Triclinic CoZn3V8O16 from first principles

The starting structure is that of CoZn3Fe8O16 (P-4m2), with Fe replaced by V.

Method
VASP relaxed the atoms and the lattice in PBE+U, with PBE PAW potentials (O, V_pv, Co, Zn), a 520 eV cutoff, Gaussian smearing of 0.05 eV, U = 3.25 eV on V d, U = 3.32 eV on Co d and 4×4×3 k-points along the computed cell's own vectors. r2SCAN was run once at that geometry, with no U, from the same starting spins. The spins are collinear and spin–orbit coupling is left out, so no moment has an orbital part. An atom's moment is the part within a sphere round it, so the atoms' moments needn't add up to the cell's. In a test, such moments on V to Ni lay typically 0.2 to 0.4 μB from measured ordered moments. In a test, a search of spin orders like the one below ended with antiparallel spins for three in four known antiferromagnets, and with parallel ones for seven in eight ferromagnets.

Computing times, on virtual CPUs of a shared Intel Xeon server
Method | k-points | Work | Runs | Total CPU time
PBE+U (VASP) | 4×4×3 | 1 cell of 28 atoms, relaxed | 16 | 47 h
r2SCAN (VASP) | 4×4×3 | 1 cell of 28 atoms, fixed geometry | 1 | 16 h
A total includes any relaxation, mostly from another method's geometry, and further runs for band edges, spin states, other properties or references, whose cells and meshes can differ.

The relaxed crystal lies within 0.1 Å of the higher symmetry P-4m2. In a test of crystals so near a higher symmetry, about one in twenty had stopped over 1 meV per atom short of its minimum. The PBE+U formation energy is against the pure elements, each relaxed by the same method but with no U on V or Co. It includes the fitted corrections of Wang et al. (2021) that the Materials Project uses: −0.687 eV for each O, −1.700 eV for each V and −1.638 eV for each Co. In a test on known compounds, such values lay typically 0.05 eV per atom from measured enthalpies, and over 0.18 in one case of ten. It doesn't show whether the crystal is stable against other compounds.

Results
Net spin moment of the 28-atom cell: PBE+U gives 13.00 μB, r2SCAN gives 13.00 μB
Formation energy: PBE+U gives −2.331 eV/atom
Volume: PBE+U gives 11.23 Å³ per atom

In PBE+U the state given has antiparallel spins that don't cancel, and a gap at the computed k-points. Its spins started with sizes of 3 μB on V and 4 μB on Co. The crystal was first relaxed from a start with parallel spins, and one other pattern of signs was then tried at that geometry. That lay 13 meV per atom of Co or V below the first state, so it was relaxed in its turn and was taken further. The first had parallel spins, with a net moment of 19.00 μB for this cell. An order that wasn't tried may lie lower. While the symmetry was kept, the lowest of these states had partly filled d levels and no gap. So it was relaxed again with no symmetry, which lets the d orbitals fill otherwise. That lowered it by 97 meV per atom, and gave the structure and values here. The orders weren't compared again. Any distortions of under 0.02 Å were then averaged out. The crystal started in the space group P-4m2 and ended in P1. That change may belong to this one state at 0 K, and need not be seen in a sample.

Structure
The crystal is triclinic (P1). Its 28-atom cell in POSCAR format:
CoZn3V8O16
1.0
6.0311 -0.0014 -0.0028
-0.0014 6.0523 0.0004
-0.004 0.0005 8.6131
O V Co Zn
16 8 1 3
Direct
0.5037 0.2689 0.612
0.0042 0.7702 0.1135
0.2659 0.5006 0.3889
0.7655 0.9985 0.8887
0.7255 0.5003 0.3806
0.2249 0.9994 0.8802
0.5044 0.7288 0.6135
0.0035 0.23 0.1125
0.4963 0.2307 0.1359
0.9958 0.729 0.6351
0.7341 0.9987 0.3595
0.2348 0.5007 0.8599
0.2746 0.999 0.3677
0.7745 0.4997 0.8684
0.4956 0.7702 0.1344
0.9965 0.2691 0.6362
0.5 0.7496 0.3739
0.9998 0.2501 0.8744
0.2506 0.0001 0.1239
0.7501 0.499 0.6244
0.7494 0.9987 0.124
0.2502 0.5006 0.6248
0.4999 0.2497 0.3737
0.9998 0.749 0.8744
0.5 0.5002 0.9994
0.9999 0.9991 0.4992
0.5 0.9991 0.7487
0.0002 0.5001 0.2494

Spin moments in μB, in the same order of atoms:
PBE+U: −0.02 −0.01 0.00 0.00 −0.01 −0.01 −0.01 −0.02 −0.05 −0.01 0.00 −0.04 −0.01 −0.05 −0.04 −0.02 1.89 1.88 1.89 1.90 1.88 1.89 1.89 1.89 −2.66 0.02 0.02 0.02
r2SCAN: −0.01 0.00 0.01 0.01 0.00 −0.01 0.00 −0.01 −0.06 −0.01 0.01 −0.04 −0.01 −0.06 −0.06 −0.01 1.84 1.84 1.84 1.85 1.83 1.84 1.84 1.84 −2.56 0.03 0.03 0.03